Relaxed structures: RhCu2Al6

In RhCu2Al6 at 15 GPa, every Cu atom was replaced by Ni or Ru. Each began in the structure of RhCu2Al6, and the atoms and the lattice relaxed at 15 GPa within its symmetry.

RhCu2Al6 (C2/m), at 15 GPa, relaxed in PBE (VASP):
{"group": "C2/m", "cell": {"a": 7.898, "b": 5.672, "c": 6.346, "beta": 110.33}, "sites": [["Al", "4e", 0.25, 0.25, 0], ["Al", "8j", 0.0821, 0.2504, 0.3376], ["Cu", "4i", 0.1689, 0.5, 0.6648], ["Rh", "2a", 0, 0, 0]]}

RhCu2Al6 (C2/m), at 15 GPa, relaxed in TPSS (VASP):
{"group": "C2/m", "cell": {"a": 7.857, "b": 5.659, "c": 6.317, "beta": 110.48}, "sites": [["Al", "4e", 0.25, 0.25, 0], ["Al", "8j", 0.0827, 0.2507, 0.3377], ["Cu", "4i", 0.1682, 0.5, 0.6649], ["Rh", "2a", 0, 0, 0]]}

RhCu2Al6 (C2/m), at 15 GPa, relaxed in optB88-vdW (SIESTA):
{"group": "C2/m", "cell": {"a": 7.94, "b": 5.697, "c": 6.38, "beta": 110.16}, "sites": [["Al", "4e", 0.25, 0.25, 0], ["Al", "8j", 0.082, 0.2504, 0.3378], ["Cu", "4i", 0.1689, 0.5, 0.6645], ["Rh", "2a", 0, 0, 0]]}

RhNi2Al6 (C2/m), at 15 GPa, relaxed in PBE (VASP):
{"group": "C2/m", "cell": {"a": 7.795, "b": 5.703, "c": 6.319, "beta": 112.84}, "sites": [["Al", "4e", 0.25, 0.25, 0], ["Al", "8j", 0.0847, 0.2499, 0.3399], ["Ni", "4i", 0.162, 0.5, 0.6617], ["Rh", "2a", 0, 0, 0]]}

RhNi2Al6 (C2/m), at 15 GPa, relaxed in TPSS (VASP):
{"group": "C2/m", "cell": {"a": 7.762, "b": 5.68, "c": 6.29, "beta": 112.87}, "sites": [["Al", "4e", 0.25, 0.25, 0], ["Al", "8j", 0.0849, 0.2504, 0.3401], ["Ni", "4i", 0.162, 0.5, 0.6619], ["Rh", "2a", 0, 0, 0]]}

RhNi2Al6 (C2/m), at 15 GPa, relaxed in optB88-vdW (SIESTA):
{"group": "C2/m", "cell": {"a": 7.832, "b": 5.729, "c": 6.344, "beta": 112.74}, "sites": [["Al", "4e", 0.25, 0.25, 0], ["Al", "8j", 0.0848, 0.2502, 0.34], ["Ni", "4i", 0.162, 0.5, 0.6613], ["Rh", "2a", 0, 0, 0]]}

RhRu2Al6 (C2/m), at 15 GPa, relaxed in PBE (VASP):
{"group": "C2/m", "cell": {"a": 8.028, "b": 5.753, "c": 6.411, "beta": 110.28}, "sites": [["Al", "4e", 0.25, 0.25, 0], ["Al", "8j", 0.0868, 0.2503, 0.3366], ["Rh", "2a", 0, 0, 0], ["Ru", "4i", 0.1658, 0.5, 0.6727]]}

RhRu2Al6 (C2/m), at 15 GPa, relaxed in TPSS (VASP):
{"group": "C2/m", "cell": {"a": 8.007, "b": 5.732, "c": 6.391, "beta": 110.18}, "sites": [["Al", "4e", 0.25, 0.25, 0], ["Al", "8j", 0.0868, 0.2503, 0.3366], ["Rh", "2a", 0, 0, 0], ["Ru", "4i", 0.1657, 0.5, 0.6727]]}

RhRu2Al6 (C2/m), at 15 GPa, relaxed in optB88-vdW (SIESTA):
{"group": "C2/m", "cell": {"a": 8.066, "b": 5.782, "c": 6.444, "beta": 110.32}, "sites": [["Al", "4e", 0.25, 0.25, 0], ["Al", "8j", 0.0869, 0.2504, 0.3368], ["Rh", "2a", 0, 0, 0], ["Ru", "4i", 0.1658, 0.5, 0.6734]]}
